Relaxed structures: NbRu3

Superlattices of NbRu3 and NbIr3 were built with (0001) interfaces. Each has n planes of Ru and then n of Ir, and n was varied. Each stands free: its atoms and lattice relaxed, so the two kinds of layer share one in-plane lattice. The two pure crystals are given unstrained, in the same structure.

NbRu3 (P63/mmc), relaxed in r2SCAN:
{"group": "P6_3/mmc", "cell": {"a": 5.551, "c": 4.354}, "sites": [["Nb", "2c", "1/3", "2/3", 0.25], ["Ru", "6h", 0.1658, 0.3316, 0.75]]}

Nb2Ir3Ru3 (P-6m2), 1 + 1 superlattice, relaxed in PBEsol:
{"group": "P-6m2", "cell": {"a": 5.497, "c": 4.416}, "sites": [["Ir", "3k", 0.1642, 0.3283, 0.5], ["Nb", "1c", "1/3", "2/3", 0], ["Nb", "1f", "2/3", "1/3", 0.5], ["Ru", "3j", 0.3297, 0.1649, 0]]}

Nb2Ir3Ru3 (P-3m1), 2 + 2 superlattice, relaxed in PBEsol:
{"group": "P-3m1", "cell": {"a": 5.5, "c": 8.827}, "sites": [["Ir", "6i", 0.1641, 0.3281, 0.8729], ["Nb", "2d", "1/3", "2/3", 0.1255], ["Nb", "2d", "1/3", "2/3", 0.624], ["Ru", "6i", 0.1651, 0.3301, 0.3773]]}

NbIr3 (P63/mmc), relaxed in r2SCAN:
{"group": "P6_3/mmc", "cell": {"a": 5.544, "c": 4.454}, "sites": [["Ir", "6h", 0.164, 0.3281, 0.75], ["Nb", "2c", "1/3", "2/3", 0.25]]}

NbIr3 (P63/mmc), relaxed in PBEsol:
{"group": "P6_3/mmc", "cell": {"a": 5.518, "c": 4.434}, "sites": [["Ir", "6h", 0.1641, 0.3283, 0.75], ["Nb", "2c", "1/3", "2/3", 0.25]]}
